Zr2TaN3 (P-3m1)

This crystal was modelled from Zr2NbN3 (P-3m1; itself made from ZrN by substitution) by replacing Nb by Ta.

We optimised the atoms and lattice with plane-wave PBE in VASP, keeping the symmetry. For comparison we relaxed it with the machine-learned potential PET-OMat-S.

Computing times, on virtual CPUs of a shared server
Method | k-points | One run
PBE (VASP) | 14×14×5 | 2.9 min on 2 CPUs
MS2 (VASP) | 14×14×5 | 16 min on 2 CPUs
PET-OMat-S | n/a | under 1 s on 1 CPU
One run is the wall time to compute the 6-atom cell from scratch, at fixed geometry with those k-points, plus any analysis of its bands, orbitals and charges, which differs between methods.

The density of states is a broadened average over interpolated bands, and can be 20% or more from the value at the Fermi level itself.

Trigonal, P-3m1 (No. 164), with a = 3.206 Å, c = 7.844 Å
N 2d (2/3, 1/3, 0.345), 1a (0, 0, 0)
Zr 2d (1/3, 2/3, 0.171)
Ta 1b (0, 0, 1/2)

Method | Formation energy (eV/atom) | Volume per atom (Å³) | Bulk modulus (GPa) | Density of states at E_F (states/eV per atom)
PBE | −1.477 | 11.63 | n/a | 0.37
PET-OMat-S | −1.531 | 11.63 | 266 | n/a

It has no band gap in PBE, and the states at the Fermi level are mainly Zr d and Ta d.

At 0 K, PET-OMat-S finds it unstable, with imaginary vibration in a supercell of 24 atoms (down to 75i cm⁻¹).